Relaxed structures: SrO2

Films of SrO2 with (100) faces were cut to different thicknesses. Each has the bulk's composition, and bare surfaces. The in-plane lattice was held at the bulk's, and all atoms relaxed.

SrO2 (Immm), relaxed in r2SCAN+D3(BJ)-ATM:
{"group": "Immm", "cell": {"a": 4.228, "b": 4.383, "c": 4.882}, "sites": [["O", "4h", 0, 0.1709, 0.5], ["Sr", "2a", 0, 0, 0]]}

The (100) surface of SrO2 (Immm), 6.3 Å film, relaxed in HSE06:
9
Lattice="4.4443 0 0 0 4.8932 0 0 0 17.2022" pbc="T T F"
O 1.484 0 6.548
O 2.961 0 6.548
Sr 2.222 2.447 6.598
Sr 0 0 8.601
O 0.732 2.447 8.601
O 3.713 2.447 8.601
Sr 2.222 2.447 10.604
O 1.484 0 10.655
O 2.961 0 10.655

The (100) surface of SrO2 (Immm), 6.3 Å film, relaxed in PBEsol:
9
Lattice="4.374 0 0 0 4.862 0 0 0 17.2022" pbc="T T F"
O 1.441 0 6.542
O 2.934 0 6.542
Sr 2.187 2.431 6.593
Sr 0 0 8.601
O 0.738 2.431 8.601
O 3.636 2.431 8.601
Sr 2.187 2.431 10.609
O 1.441 0 10.66
O 2.934 0 10.66

The (100) surface of SrO2 (Immm), 6.3 Å film, relaxed in r2SCAN:
9
Lattice="4.4024 0 0 0 4.8948 0 0 0 17.2022" pbc="T T F"
O 1.449 0 6.527
O 2.953 0 6.527
Sr 2.201 2.447 6.573
Sr 0 0 8.601
O 0.744 2.447 8.601
O 3.658 2.447 8.601
Sr 2.201 2.447 10.629
O 1.449 0 10.675
O 2.953 0 10.675

The (100) surface of SrO2 (Immm), 6.3 Å film, relaxed in r2SCAN+D3(BJ)-ATM:
9
Lattice="4.3827 0 0 0 4.8827 0 0 0 17.2022" pbc="T T F"
O 1.438 0 6.523
O 2.944 0 6.523
Sr 2.191 2.441 6.568
Sr 0 0 8.601
O 0.745 2.441 8.601
O 3.637 2.441 8.601
Sr 2.191 2.441 10.634
O 1.438 0 10.68
O 2.944 0 10.68

The (100) surface of SrO2 (Immm), 10.5 Å film, relaxed in HSE06:
15
Lattice="4.4443 0 0 0 4.8932 0 0 0 21.4044" pbc="T T F"
O 1.484 0 6.547
O 2.96 0 6.547
Sr 2.222 2.447 6.611
Sr 0 0 8.562
O 0.733 2.447 8.592
O 3.711 2.447 8.592
O 1.485 0 10.702
O 2.959 0 10.702
Sr 2.222 2.447 10.702
Sr 0 0 12.842
O 0.733 2.447 12.812
O 3.711 2.447 12.812
Sr 2.222 2.447 14.793
O 1.484 0 14.857
O 2.96 0 14.857

The (100) surface of SrO2 (Immm), 10.5 Å film, relaxed in PBEsol:
15
Lattice="4.374 0 0 0 4.862 0 0 0 21.4044" pbc="T T F"
O 1.442 0 6.541
O 2.932 0 6.541
Sr 2.187 2.431 6.606
Sr 0 0 8.563
O 0.74 2.431 8.593
O 3.634 2.431 8.593
O 1.442 0 10.702
O 2.932 0 10.702
Sr 2.187 2.431 10.702
Sr 0 0 12.841
O 0.74 2.431 12.812
O 3.634 2.431 12.812
Sr 2.187 2.431 14.799
O 1.442 0 14.863
O 2.932 0 14.863

The (100) surface of SrO2 (Immm), 10.5 Å film, relaxed in r2SCAN:
15
Lattice="4.4024 0 0 0 4.8948 0 0 0 21.4044" pbc="T T F"
O 1.45 0 6.51
O 2.952 0 6.51
Sr 2.201 2.447 6.568
Sr 0 0 8.551
O 0.746 2.447 8.577
O 3.656 2.447 8.577
O 1.451 0 10.702
O 2.951 0 10.702
Sr 2.201 2.447 10.702
O 0.746 2.447 12.828
O 3.656 2.447 12.828
Sr 0 0 12.854
Sr 2.201 2.447 14.836
O 1.45 0 14.895
O 2.952 0 14.895

The (100) surface of SrO2 (Immm), 10.5 Å film, relaxed in r2SCAN+D3(BJ)-ATM:
15
Lattice="4.3827 0 0 0 4.8827 0 0 0 21.4044" pbc="T T F"
O 1.439 0 6.508
O 2.943 0 6.508
Sr 2.191 2.441 6.565
Sr 0 0 8.554
O 0.747 2.441 8.579
O 3.636 2.441 8.579
O 1.44 0 10.702
O 2.942 0 10.702
Sr 2.191 2.441 10.702
O 0.747 2.441 12.826
O 3.636 2.441 12.826
Sr 0 0 12.851
Sr 2.191 2.441 14.839
O 1.439 0 14.897
O 2.943 0 14.897

The (100) surface of SrO2 (Immm), 14.7 Å film, relaxed in HSE06:
21
Lattice="4.4443 0 0 0 4.8932 0 0 0 25.6066" pbc="T T F"
O 1.485 0 6.547
O 2.96 0 6.547
Sr 2.222 2.447 6.614
Sr 0 0 8.558
O 0.733 2.447 8.594
O 3.711 2.447 8.594
O 1.486 0 10.704
O 2.958 0 10.704
Sr 2.222 2.447 10.716
Sr 0 0 12.803
O 0.735 2.447 12.803
O 3.709 2.447 12.803
O 1.486 0 14.903
O 2.958 0 14.903
Sr 2.222 2.447 14.891
Sr 0 0 17.048
O 0.733 2.447 17.013
O 3.711 2.447 17.013
Sr 2.222 2.447 18.993
O 1.485 0 19.06
O 2.96 0 19.06

The (100) surface of SrO2 (Immm), 14.7 Å film, relaxed in PBEsol:
21
Lattice="4.374 0 0 0 4.862 0 0 0 25.6066" pbc="T T F"
O 1.442 0 6.54
O 2.932 0 6.54
Sr 2.187 2.431 6.607
Sr 0 0 8.559
O 0.74 2.431 8.593
O 3.634 2.431 8.593
O 1.443 0 10.703
O 2.931 0 10.703
Sr 2.187 2.431 10.714
Sr 0 0 12.803
O 0.742 2.431 12.803
O 3.632 2.431 12.803
O 1.443 0 14.904
O 2.931 0 14.904
Sr 2.187 2.431 14.893
Sr 0 0 17.048
O 0.74 2.431 17.013
O 3.634 2.431 17.013
Sr 2.187 2.431 18.999
O 1.442 0 19.067
O 2.932 0 19.067

The (100) surface of SrO2 (Immm), 14.7 Å film, relaxed in r2SCAN:
21
Lattice="4.4024 0 0 0 4.8948 0 0 0 25.6066" pbc="T T F"
O 1.45 0 6.493
O 2.952 0 6.493
Sr 2.201 2.447 6.553
Sr 0 0 8.531
O 0.746 2.447 8.561
O 3.656 2.447 8.561
O 1.452 0 10.686
O 2.951 0 10.686
Sr 2.201 2.447 10.696
Sr 0 0 12.803
O 0.748 2.447 12.803
O 3.654 2.447 12.803
O 1.452 0 14.92
O 2.951 0 14.92
Sr 2.201 2.447 14.91
O 0.746 2.447 17.045
O 3.656 2.447 17.045
Sr 0 0 17.076
O 1.45 0 19.114
O 2.952 0 19.114
Sr 2.201 2.447 19.053

The (100) surface of SrO2 (Immm), 14.7 Å film, relaxed in r2SCAN+D3(BJ)-ATM:
21
Lattice="4.3827 0 0 0 4.8827 0 0 0 25.6066" pbc="T T F"
O 1.439 0 6.494
O 2.943 0 6.494
Sr 2.191 2.441 6.553
Sr 0 0 8.537
O 0.747 2.441 8.566
O 3.635 2.441 8.566
O 1.441 0 10.689
O 2.941 0 10.689
Sr 2.191 2.441 10.699
Sr 0 0 12.803
O 0.749 2.441 12.803
O 3.634 2.441 12.803
O 1.441 0 14.918
O 2.941 0 14.918
Sr 2.191 2.441 14.908
O 0.747 2.441 17.041
O 3.635 2.441 17.041
Sr 0 0 17.07
O 1.439 0 19.113
O 2.943 0 19.113
Sr 2.191 2.441 19.053

The (100) surface of SrO2 (Immm), 18.9 Å film, relaxed in HSE06:
27
Lattice="4.4443 0 0 0 4.8932 0 0 0 29.8088" pbc="T T F"
O 1.485 0 6.547
O 2.96 0 6.547
Sr 2.222 2.447 6.615
Sr 0 0 8.558
O 0.734 2.447 8.594
O 3.711 2.447 8.594
O 1.486 0 10.703
O 2.959 0 10.703
Sr 2.222 2.447 10.718
Sr 0 0 12.799
O 0.735 2.447 12.805
O 3.709 2.447 12.805
O 1.486 0 14.904
O 2.958 0 14.904
Sr 2.222 2.447 14.904
Sr 0 0 17.01
O 0.735 2.447 17.004
O 3.709 2.447 17.004
O 1.486 0 19.106
O 2.959 0 19.106
Sr 2.222 2.447 19.091
O 0.734 2.447 21.215
O 3.711 2.447 21.215
Sr 0 0 21.251
Sr 2.222 2.447 23.194
O 1.485 0 23.262
O 2.96 0 23.262

The (100) surface of SrO2 (Immm), 18.9 Å film, relaxed in PBEsol:
27
Lattice="4.374 0 0 0 4.862 0 0 0 29.8088" pbc="T T F"
O 1.442 0 6.539
O 2.932 0 6.539
Sr 2.187 2.431 6.606
Sr 0 0 8.557
O 0.74 2.431 8.592
O 3.634 2.431 8.592
O 1.443 0 10.701
O 2.931 0 10.701
Sr 2.187 2.431 10.715
Sr 0 0 12.799
O 0.743 2.431 12.804
O 3.631 2.431 12.804
O 1.444 0 14.904
O 2.93 0 14.904
Sr 2.187 2.431 14.904
Sr 0 0 17.01
O 0.743 2.431 17.005
O 3.631 2.431 17.005
O 1.443 0 19.108
O 2.931 0 19.108
Sr 2.187 2.431 19.094
O 0.74 2.431 21.216
O 3.634 2.431 21.216
Sr 0 0 21.252
Sr 2.187 2.431 23.202
O 1.442 0 23.27
O 2.932 0 23.27

The (100) surface of SrO2 (Immm), 18.9 Å film, relaxed in r2SCAN:
27
Lattice="4.4024 0 0 0 4.8948 0 0 0 29.8088" pbc="T T F"
O 1.45 0 6.477
O 2.952 0 6.477
Sr 2.201 2.447 6.538
Sr 0 0 8.514
O 0.746 2.447 8.546
O 3.656 2.447 8.546
O 1.452 0 10.67
O 2.951 0 10.67
Sr 2.201 2.447 10.682
Sr 0 0 12.783
O 0.748 2.447 12.788
O 3.654 2.447 12.788
O 1.452 0 14.904
O 2.95 0 14.904
Sr 2.201 2.447 14.904
Sr 0 0 17.025
O 0.748 2.447 17.021
O 3.654 2.447 17.021
O 1.452 0 19.139
O 2.951 0 19.139
Sr 2.201 2.447 19.127
Sr 0 0 21.294
O 0.746 2.447 21.263
O 3.656 2.447 21.263
O 1.45 0 23.332
O 2.952 0 23.332
Sr 2.201 2.447 23.271

The (100) surface of SrO2 (Immm), 18.9 Å film, relaxed in r2SCAN+D3(BJ)-ATM:
27
Lattice="4.3827 0 0 0 4.8827 0 0 0 29.8088" pbc="T T F"
O 1.439 0 6.48
O 2.943 0 6.48
Sr 2.191 2.441 6.541
Sr 0 0 8.523
O 0.747 2.441 8.553
O 3.636 2.441 8.553
O 1.441 0 10.675
O 2.941 0 10.675
Sr 2.191 2.441 10.687
Sr 0 0 12.787
O 0.749 2.441 12.791
O 3.634 2.441 12.791
O 1.442 0 14.904
O 2.941 0 14.904
Sr 2.191 2.441 14.904
Sr 0 0 17.022
O 0.749 2.441 17.018
O 3.634 2.441 17.018
O 1.441 0 19.134
O 2.941 0 19.134
Sr 2.191 2.441 19.122
Sr 0 0 21.285
O 0.747 2.441 21.255
O 3.636 2.441 21.255
O 1.439 0 23.328
O 2.943 0 23.328
Sr 2.191 2.441 23.268
